Relaxed structures: Sn3SSe5

In Sn3SSe5, every Sn atom was replaced by Ge, Mo, Hf or W. Each began in the structure of Sn3SSe5, and the atoms and the lattice relaxed within its symmetry.

Sn3SSe5 (P3m1), relaxed in rVV10 (our DFT code):
{"group": "P3m1", "cell": {"a": 3.902, "c": 18.047}, "sites": [["S", "1a", 0, 0, 0.9132], ["Se", "1a", 0, 0, 0.2426], ["Se", "1a", 0, 0, 0.5812], ["Se", "1c", "2/3", "1/3", 0.083], ["Se", "1c", "2/3", "1/3", 0.4222], ["Se", "1c", "2/3", "1/3", 0.7605], ["Sn", "1b", "1/3", "2/3", 0.3324], ["Sn", "1b", "1/3", "2/3", 0.6711], ["Sn", "1b", "1/3", "2/3", 0.9938]]}

Sn3SSe5 (P3m1), relaxed in LDA (VASP):
{"group": "P3m1", "cell": {"a": 3.778, "c": 17.578}, "sites": [["S", "1a", 0, 0, 0.9123], ["Se", "1a", 0, 0, 0.2421], ["Se", "1a", 0, 0, 0.5805], ["Se", "1c", "2/3", "1/3", 0.0837], ["Se", "1c", "2/3", "1/3", 0.4229], ["Se", "1c", "2/3", "1/3", 0.7611], ["Sn", "1b", "1/3", "2/3", 0.3326], ["Sn", "1b", "1/3", "2/3", 0.671], ["Sn", "1b", "1/3", "2/3", 0.9938]]}

Ge3SSe5 (P3m1), relaxed in rVV10 (our DFT code):
{"group": "P3m1", "cell": {"a": 3.652, "c": 18.12}, "sites": [["Ge", "1b", "1/3", "2/3", 0.3325], ["Ge", "1b", "1/3", "2/3", 0.6713], ["Ge", "1b", "1/3", "2/3", 0.9937], ["S", "1a", 0, 0, 0.9169], ["Se", "1a", 0, 0, 0.2468], ["Se", "1a", 0, 0, 0.585], ["Se", "1c", "2/3", "1/3", 0.0785], ["Se", "1c", "2/3", "1/3", 0.4186], ["Se", "1c", "2/3", "1/3", 0.7568]]}

Ge3SSe5 (P3m1), relaxed in LDA (VASP):
{"group": "P3m1", "cell": {"a": 3.525, "c": 17.698}, "sites": [["Ge", "1b", "1/3", "2/3", 0.3327], ["Ge", "1b", "1/3", "2/3", 0.6709], ["Ge", "1b", "1/3", "2/3", 0.9938], ["S", "1a", 0, 0, 0.9168], ["Se", "1a", 0, 0, 0.247], ["Se", "1a", 0, 0, 0.5846], ["Se", "1c", "2/3", "1/3", 0.0788], ["Se", "1c", "2/3", "1/3", 0.4188], ["Se", "1c", "2/3", "1/3", 0.7565]]}

Ge3SSe5 (P3m1), relaxed in r2SCAN+rVV10 (our DFT code):
{"group": "P3m1", "cell": {"a": 3.566, "c": 18.329}, "sites": [["Ge", "1b", "1/3", "2/3", 0.3326], ["Ge", "1b", "1/3", "2/3", 0.6705], ["Ge", "1b", "1/3", "2/3", 0.9945], ["S", "1a", 0, 0, 0.9206], ["Se", "1a", 0, 0, 0.2509], ["Se", "1a", 0, 0, 0.5885], ["Se", "1c", "2/3", "1/3", 0.0758], ["Se", "1c", "2/3", "1/3", 0.4144], ["Se", "1c", "2/3", "1/3", 0.7522]]}

Mo3SSe5 (P3m1), unstable to distortion according to a learned potential, relaxed in rVV10 (our DFT code):
{"group": "P3m1", "cell": {"a": 3.337, "c": 19.331}, "sites": [["Mo", "1b", "1/3", "2/3", 0.3326], ["Mo", "1b", "1/3", "2/3", 0.6723], ["Mo", "1b", "1/3", "2/3", 0.9911], ["S", "1a", 0, 0, 0.9128], ["Se", "1a", 0, 0, 0.2433], ["Se", "1a", 0, 0, 0.5831], ["Se", "1c", "2/3", "1/3", 0.0814], ["Se", "1c", "2/3", "1/3", 0.4219], ["Se", "1c", "2/3", "1/3", 0.7615]]}

Mo3SSe5 (P3m1), unstable to distortion according to a learned potential, relaxed in LDA (VASP):
{"group": "P3m1", "cell": {"a": 3.212, "c": 18.992}, "sites": [["Mo", "1b", "1/3", "2/3", 0.333], ["Mo", "1b", "1/3", "2/3", 0.6732], ["Mo", "1b", "1/3", "2/3", 0.9898], ["S", "1a", 0, 0, 0.9101], ["Se", "1a", 0, 0, 0.2429], ["Se", "1a", 0, 0, 0.5831], ["Se", "1c", "2/3", "1/3", 0.0815], ["Se", "1c", "2/3", "1/3", 0.4232], ["Se", "1c", "2/3", "1/3", 0.7633]]}

Mo3SSe5 (P3m1), unstable to distortion according to a learned potential, relaxed in r2SCAN+rVV10 (our DFT code):
{"group": "P3m1", "cell": {"a": 3.288, "c": 19.338}, "sites": [["Mo", "1b", "1/3", "2/3", 0.3327], ["Mo", "1b", "1/3", "2/3", 0.6723], ["Mo", "1b", "1/3", "2/3", 0.9912], ["S", "1a", 0, 0, 0.914], ["Se", "1a", 0, 0, 0.2452], ["Se", "1a", 0, 0, 0.5849], ["Se", "1c", "2/3", "1/3", 0.0797], ["Se", "1c", "2/3", "1/3", 0.4202], ["Se", "1c", "2/3", "1/3", 0.7598]]}

Hf3SSe5 (P3m1), relaxed in rVV10 (our DFT code):
{"group": "P3m1", "cell": {"a": 3.773, "c": 18.428}, "sites": [["Hf", "1b", "1/3", "2/3", 0.3324], ["Hf", "1b", "1/3", "2/3", 0.6698], ["Hf", "1b", "1/3", "2/3", 0.9934], ["S", "1a", 0, 0, 0.9186], ["Se", "1a", 0, 0, 0.2457], ["Se", "1a", 0, 0, 0.5832], ["Se", "1c", "2/3", "1/3", 0.0815], ["Se", "1c", "2/3", "1/3", 0.419], ["Se", "1c", "2/3", "1/3", 0.7564]]}

Hf3SSe5 (P3m1), relaxed in LDA (VASP):
{"group": "P3m1", "cell": {"a": 3.65, "c": 17.853}, "sites": [["Hf", "1b", "1/3", "2/3", 0.3324], ["Hf", "1b", "1/3", "2/3", 0.6692], ["Hf", "1b", "1/3", "2/3", 0.9941], ["S", "1a", 0, 0, 0.9171], ["Se", "1a", 0, 0, 0.244], ["Se", "1a", 0, 0, 0.5808], ["Se", "1c", "2/3", "1/3", 0.0839], ["Se", "1c", "2/3", "1/3", 0.4209], ["Se", "1c", "2/3", "1/3", 0.7576]]}

W3SSe5 (P3m1), unstable to distortion according to a learned potential, relaxed in LDA (VASP):
{"group": "P3m1", "cell": {"a": 3.224, "c": 19.175}, "sites": [["S", "1a", 0, 0, 0.9115], ["Se", "1a", 0, 0, 0.2432], ["Se", "1a", 0, 0, 0.5834], ["Se", "1c", "2/3", "1/3", 0.0811], ["Se", "1c", "2/3", "1/3", 0.4222], ["Se", "1c", "2/3", "1/3", 0.7623], ["W", "1b", "1/3", "2/3", 0.3327], ["W", "1b", "1/3", "2/3", 0.6728], ["W", "1b", "1/3", "2/3", 0.9908]]}

W3SSe5 (P3m1), unstable to distortion according to a learned potential, relaxed in r2SCAN+rVV10 (our DFT code):
{"group": "P3m1", "cell": {"a": 3.295, "c": 19.413}, "sites": [["S", "1a", 0, 0, 0.915], ["Se", "1a", 0, 0, 0.2458], ["Se", "1a", 0, 0, 0.5849], ["Se", "1c", "2/3", "1/3", 0.0795], ["Se", "1c", "2/3", "1/3", 0.4197], ["Se", "1c", "2/3", "1/3", 0.7588], ["W", "1b", "1/3", "2/3", 0.3327], ["W", "1b", "1/3", "2/3", 0.6718], ["W", "1b", "1/3", "2/3", 0.9918]]}

Ge3SSe5 (P3m1), held on the lattice of Sn3SSe5, relaxed in rVV10 (our DFT code):
{"group": "P3m1", "cell": {"a": 3.903, "c": 18.047}, "sites": [["Ge", "1b", "1/3", "2/3", 0.3819], ["Ge", "1b", "1/3", "2/3", 0.6709], ["Ge", "1b", "1/3", "2/3", 0.9454], ["S", "1a", 0, 0, 0.8664], ["Se", "1a", 0, 0, 0.3013], ["Se", "1a", 0, 0, 0.5855], ["Se", "1c", "2/3", "1/3", 0.0254], ["Se", "1c", "2/3", "1/3", 0.4696], ["Se", "1c", "2/3", "1/3", 0.7536]]}

Ge3SSe5 (P3m1), held on the lattice of Sn3SSe5, relaxed in LDA (VASP):
{"group": "P3m1", "cell": {"a": 3.779, "c": 17.575}, "sites": [["Ge", "1b", "1/3", "2/3", 0.3895], ["Ge", "1b", "1/3", "2/3", 0.672], ["Ge", "1b", "1/3", "2/3", 0.9367], ["S", "1a", 0, 0, 0.8582], ["Se", "1a", 0, 0, 0.3096], ["Se", "1a", 0, 0, 0.588], ["Se", "1c", "2/3", "1/3", 0.0155], ["Se", "1c", "2/3", "1/3", 0.4759], ["Se", "1c", "2/3", "1/3", 0.7547]]}
